Relaxed structures: Sc5CO5

One point defect at a time was put into Sc5CO5: O vacancy (site 1 of 3); O vacancy (site 3 of 3); Sc interstitial. The perfect cell has 33 atoms. Its lattice was held, and the atoms relaxed.

Sc5CO5 (C2/m), relaxed in PBEsol:
{"group": "C2/m", "cell": {"a": 9.963, "b": 4.362, "c": 6.249, "beta": 108.74}, "sites": [["C", "2b", 0, 0.5, 0], ["O", "2d", 0, 0.5, 0.5], ["O", "4i", 0.1776, 0, 0.8507], ["O", "4i", 0.1791, 0, 0.3281], ["Sc", "2a", 0, 0, 0], ["Sc", "4i", 0.1552, 0.5, 0.8209], ["Sc", "4i", 0.1651, 0.5, 0.3341]]}

A neutral O vacancy (site 1 of 3) in Sc5CO5 (C2/m), 33-atom cell, relaxed in r2SCAN:
{"group": "P-1", "cell": {"a": 7.018, "b": 7.669, "c": 8.278, "alpha": 72.85, "beta": 89.4, "gamma": 68.45}, "sites": [["C", "1g", 0, 0.5, 0.5], ["C", "2i", 0.3347, 0.1668, 0.1664], ["O", "2i", 0.0375, 0.6102, 0.1046], ["O", "2i", 0.1244, 0.705, 0.7386], ["O", "2i", 0.1665, 0.8336, 0.3332], ["O", "2i", 0.2082, 0.9645, 0.9274], ["O", "2i", 0.2942, 0.0592, 0.5587], ["O", "2i", 0.3702, 0.2777, 0.7729], ["O", "2i", 0.4577, 0.37, 0.4065], ["Sc", "1d", 0.5, 0, 0], ["Sc", "2i", 0.0572, 0.1084, 0.1132], ["Sc", "2i", 0.0925, 0.2284, 0.7138], ["Sc", "2i", 0.1701, 0.3334, 0.3335], ["Sc", "2i", 0.2333, 0.439, 0.9505], ["Sc", "2i", 0.2765, 0.5567, 0.5548], ["Sc", "2i", 0.382, 0.791, 0.7675], ["Sc", "2i", 0.4276, 0.8912, 0.3787]]}

A neutral O vacancy (site 1 of 3) in Sc5CO5 (C2/m), 33-atom cell, relaxed in PBEsol:
{"group": "P-1", "cell": {"a": 6.973, "b": 7.621, "c": 8.223, "alpha": 72.8, "beta": 89.46, "gamma": 68.43}, "sites": [["C", "1g", 0, 0.5, 0.5], ["C", "2i", 0.3351, 0.1671, 0.1663], ["O", "2i", 0.0386, 0.61, 0.1043], ["O", "2i", 0.124, 0.706, 0.7377], ["O", "2i", 0.1665, 0.8336, 0.3331], ["O", "2i", 0.2102, 0.9624, 0.929], ["O", "2i", 0.2931, 0.0593, 0.5584], ["O", "2i", 0.3715, 0.2781, 0.7738], ["O", "2i", 0.4562, 0.3718, 0.4043], ["Sc", "1d", 0.5, 0, 0], ["Sc", "2i", 0.057, 0.1072, 0.114], ["Sc", "2i", 0.0929, 0.2282, 0.7143], ["Sc", "2i", 0.1706, 0.3331, 0.3338], ["Sc", "2i", 0.2295, 0.4381, 0.9488], ["Sc", "2i", 0.2766, 0.5571, 0.5545], ["Sc", "2i", 0.3801, 0.7946, 0.7645], ["Sc", "2i", 0.4286, 0.89, 0.3789]]}

A neutral O vacancy (site 3 of 3) in Sc5CO5 (C2/m), 33-atom cell, relaxed in r2SCAN:
32
Lattice="-2.9995 -2.1939 -5.9535 2.0212 4.3879 -5.9556 5.0207 -6.5818 -0.0022" pbc="T T T"
Sc 2.131 -2.202 -10.849
Sc -0.008 -0.076 -9.905
O 3.042 -2.192 -8.939
O -1.977 0 -8.933
O 0.882 -4.389 -7.903
Sc 1.043 -2.206 -7.935
O 0.871 0.002 -7.909
Sc 1.056 2.173 -7.925
Sc 3.93 -2.197 -7.022
Sc -1.078 -0.001 -7.002
O 4.117 -4.387 -6.842
O -0.908 -2.194 -6.844
O 4.113 -0.001 -6.844
C 2.027 -6.588 -5.953
Sc 2.01 -4.379 -5.959
Sc 2.016 -0.013 -5.958
C 2.024 2.2 -5.96
C 2.011 -2.193 -5.948
O -0.059 -4.402 -5.07
O 4.96 -2.194 -5.089
O -0.06 0.014 -5.072
Sc 5.132 -4.379 -4.892
Sc 0.086 -2.193 -4.879
Sc 2.99 -6.508 -3.957
O 3.179 -4.381 -4
Sc 2.985 -2.191 -3.96
O 3.174 -0.006 -4.004
O 1.019 -2.196 -2.969
O 3.867 -6.584 -1.961
Sc 4.045 -4.357 -1.99
Sc 1.922 -2.19 -1.051
Sc 4.988 -6.576 -0.08

A neutral O vacancy (site 3 of 3) in Sc5CO5 (C2/m), 33-atom cell, relaxed in PBEsol:
32
Lattice="-2.976 -2.1809 -5.9165 2.0055 4.3618 -5.9187 4.9815 -6.5427 -0.0022" pbc="T T T"
Sc 2.107 -2.186 -10.784
Sc -0.01 -0.081 -9.84
O 3.019 -2.181 -8.884
O -1.959 0.002 -8.88
O 0.889 -4.363 -7.855
Sc 1.033 -2.194 -7.89
O 0.877 0.002 -7.862
Sc 1.045 2.16 -7.873
Sc 3.907 -2.184 -6.978
Sc -1.063 -0.003 -6.957
O 4.081 -4.362 -6.806
O -0.906 -2.18 -6.804
O 4.075 -0.001 -6.807
C 2.01 -6.549 -5.916
Sc 1.996 -4.354 -5.925
C 1.993 -2.18 -5.909
Sc 2.003 -0.012 -5.923
C 2.006 2.186 -5.925
O 4.926 -2.181 -5.052
O -0.056 -4.373 -5.032
O -0.057 0.011 -5.034
Sc 5.085 -4.356 -4.862
Sc 0.086 -2.18 -4.851
O 3.14 -4.357 -3.976
O 3.135 -0.004 -3.979
Sc 2.965 -6.464 -3.93
Sc 2.968 -2.179 -3.933
O 1.009 -2.182 -2.951
Sc 4.01 -4.33 -1.98
O 3.849 -6.545 -1.948
Sc 1.912 -2.175 -1.044
Sc 4.946 -6.537 -0.076

A neutral Sc interstitial in Sc5CO5 (C2/m), 33-atom cell, relaxed in r2SCAN:
34
Lattice="-2.9995 -2.1939 -5.9535 2.0212 4.3879 -5.9556 5.0207 -6.5818 -0.0022" pbc="T T T"
Sc 4.021 -4.382 -11.863
Sc 2.107 -2.194 -10.839
O 0.159 2.197 -9.954
Sc 0.036 0.037 -9.948
O 3.032 -2.194 -8.933
Sc 1.116 -2.203 -7.956
O 0.888 -4.389 -7.916
O 0.884 -0.003 -7.911
Sc 1.007 2.157 -7.916
O -0.972 -2.195 -6.982
Sc 3.956 -2.193 -7.028
O 4.106 -4.39 -6.85
Sc -1.068 0.048 -6.935
O 4.098 -0.006 -6.86
Sc 2.021 -4.388 -5.956
C 2.033 -2.2 -5.968
Sc 2.043 -0.006 -6.004
C 2.021 2.194 -5.956
C 2.01 -6.576 -5.943
O -0.064 -4.386 -5.061
O 4.965 -2.188 -5.053
Sc 0.09 -2.242 -4.974
Sc 5.117 -4.327 -4.932
O -0.006 0.001 -4.927
Sc 2.926 -6.573 -3.955
O 3.155 -4.387 -3.995
Sc 3.034 -2.235 -4.012
O 3.017 -0.003 -3.941
O 1.002 -2.102 -2.995
Sc 1.011 0 -2.978
O 1.019 2.102 -2.96
O 4.025 -6.579 -2.017
Sc 4.008 -4.347 -1.946
Sc 1.925 -2.255 -1.026

A neutral Sc interstitial in Sc5CO5 (C2/m), 33-atom cell, relaxed in PBEsol:
34
Lattice="-2.976 -2.1809 -5.9165 2.0055 4.3618 -5.9187 4.9815 -6.5427 -0.0022" pbc="T T T"
Sc 3.99 -4.356 -11.792
Sc 2.084 -2.181 -10.773
Sc 0.037 0.034 -9.883
O 0.142 2.183 -9.892
O 3.008 -2.181 -8.878
O 0.896 -4.364 -7.866
Sc 1.102 -2.189 -7.909
O 0.893 -0.002 -7.862
Sc 0.997 2.146 -7.871
Sc 3.932 -2.181 -6.983
O -0.965 -2.183 -6.936
Sc -1.053 0.045 -6.894
O 4.068 -4.363 -6.813
O 4.062 -0.006 -6.823
Sc 2.026 -0.005 -5.964
C 1.994 -6.537 -5.907
Sc 2.005 -4.362 -5.919
C 2.017 -2.187 -5.931
C 2.005 2.181 -5.919
O -0.057 -4.36 -5.025
O 4.93 -2.175 -5.017
Sc 5.07 -4.305 -4.9
Sc 0.082 -2.226 -4.941
O -0.006 0.002 -4.899
O 3.115 -4.36 -3.971
Sc 3.011 -2.219 -3.982
Sc 2.909 -6.534 -3.928
O 2.991 -0.003 -3.921
O 0.993 -2.1 -2.978
Sc 1.003 0 -2.959
O 1.012 2.1 -2.941
O 3.996 -6.54 -1.999
Sc 3.976 -4.324 -1.939
Sc 1.917 -2.237 -1.021
